Relaxed structures: ZnO

In strained ZnO, one O atom in 16 was replaced by N or F. All runs used one cell of 32 atoms, in which the atoms and the lattice normal to the strained plane relaxed.

ZnO (I4/mmm), under -0.8% of biaxial strain in the (001) plane, relaxed in PBEsol (GPAW):
{"group": "I4/mmm", "cell": {"a": 2.998, "c": 4.297}, "sites": [["O", "2b", 0, 0, 0.5], ["Zn", "2a", 0, 0, 0]]}

N substituting for O in ZnO (I4/mmm), under -0.8% of biaxial strain in the (001) plane, 1 in 16, spin-polarized, relaxed in PBEsol (GPAW):
{"group": "I4/mmm", "cell": {"a": 8.48, "c": 8.599}, "sites": [["N", "2b", 0, 0, 0.5], ["O", "2a", 0, 0, 0], ["O", "4c", 0, 0.5, 0], ["O", "8h", 0.2482, 0.2482, 0], ["O", "16n", 0, 0.2519, 0.2479], ["Zn", "4d", 0, 0.5, 0.25], ["Zn", "4e", 0, 0, 0.2554], ["Zn", "8f", 0.25, 0.25, 0.25], ["Zn", "8i", 0, 0.2498, 0], ["Zn", "8j", 0, 0.2457, 0.5]]}

F substituting for O in ZnO (I4/mmm), under -0.8% of biaxial strain in the (001) plane, 1 in 16, relaxed in PBEsol (GPAW):
{"group": "I4/mmm", "cell": {"a": 8.48, "c": 8.74}, "sites": [["F", "2b", 0, 0, 0.5], ["O", "2a", 0, 0, 0], ["O", "4c", 0, 0.5, 0], ["O", "8h", 0.2473, 0.2473, 0.5], ["O", "16n", 0, 0.248, 0.2522], ["Zn", "4d", 0, 0.5, 0.25], ["Zn", "4e", 0, 0, 0.2372], ["Zn", "8f", 0.25, 0.25, 0.25], ["Zn", "8i", 0, 0.2506, 0], ["Zn", "8j", 0, 0.2602, 0.5]]}
